Relaxed structures: WMoS4

Sheets with different numbers of (100) layers were taken from layered WMoS4, stacked as in the bulk. Indices refer to the conventional cell of the ordered crystal (C2/m). On the hexagonal axes of the simpler crystal in which Mo and W aren't told apart, (100) is of the type {0001}. Each sheet stands free in vacuum, and its atoms and in-plane lattice relaxed.

A sheet of WMoS4 (C2/m), 1 layer, relaxed in PBE+D3(BJ) (VASP):
6
Lattice="5.4675 0 0 0 3.1564 0 0 0 16.1393" pbc="T T F"
S 3.643 0 6.498
S 0.909 1.578 6.498
Mo 1.816 0 8.07
W 4.56 1.578 8.07
S 3.643 0 9.641
S 0.909 1.578 9.641

A sheet of WMoS4 (C2/m), 2 layers, relaxed in PBE+D3(BJ) (VASP):
12
Lattice="5.4633 0 0 0 3.1539 0 0 0 22.1875" pbc="T T F"
S 3.639 0 6.485
S 0.908 1.577 6.485
Mo 1.814 0 8.057
W 4.555 1.577 8.057
S 3.639 0 9.627
S 0.908 1.577 9.627
S 1.819 0 12.561
S 4.552 1.577 12.561
W 3.635 0 14.13
Mo 0.914 1.577 14.131
S 1.82 0 15.702
S 4.551 1.577 15.702
